Relaxed structures: LuRuS2

Films of LuRuS2 with (11-20) faces were cut to different thicknesses. Each has the bulk's composition, and bare surfaces. Indices refer to the conventional cell of the ordered crystal (R-3m). The in-plane lattice was held at the bulk's, and all atoms relaxed.

LuRuS2 (R-3m), relaxed in PBE (VASP):
{"group": "R-3m", "cell": {"a": 3.847, "c": 15.676}, "sites": [["Lu", "3b", 0, 0, 0.5], ["Ru", "3a", 0, 0, 0], ["S", "6c", 0, 0, 0.2624]]}

The (11-20) surface of LuRuS2 (R-3m), 3.9 Å film, relaxed in PBE (VASP):
8
Lattice="5.6785 -0.0071 0 -2.5985 6.1356 0 0 0 14.925" pbc="T T F"
S 0.513 1.549 6.332
S 2.567 4.579 6.332
Lu 2.839 -0.004 6.825
Ru -1.299 3.068 6.862
Ru 0 0 8.063
Lu 1.54 3.064 8.1
S 3.866 1.512 8.593
S -0.786 4.617 8.593

The (11-20) surface of LuRuS2 (R-3m), 5.8 Å film, relaxed in PBE (VASP):
12
Lattice="5.6785 -0.0071 0 -2.5985 6.1356 0 0 0 16.8501" pbc="T T F"
S 0.606 1.488 6.5
S 2.474 4.64 6.5
Lu 2.839 -0.004 6.638
Ru -1.299 3.068 6.766
Ru 0 0 8.425
S 3.878 1.571 8.425
Lu 1.54 3.064 8.425
S -0.798 4.558 8.425
Ru -1.299 3.068 10.084
Lu 2.839 -0.004 10.212
S 0.606 1.488 10.35
S 2.474 4.64 10.35

The (11-20) surface of LuRuS2 (R-3m), 7.7 Å film, relaxed in PBE (VASP):
16
Lattice="5.6785 -0.0071 0 -2.5985 6.1356 0 0 0 18.7751" pbc="T T F"
S 0.56 1.481 6.429
S 2.52 4.647 6.429
Lu 2.839 -0.004 6.744
Ru -1.299 3.068 6.804
Lu 1.54 3.064 8.219
Ru 0 0 8.291
S 3.821 1.578 8.506
S -0.741 4.55 8.506
S 0.558 1.482 10.269
S 2.522 4.646 10.269
Ru -1.299 3.068 10.484
Lu 2.839 -0.004 10.556
Ru 0 0 11.971
Lu 1.54 3.064 12.031
S 3.819 1.579 12.347
S -0.739 4.549 12.347
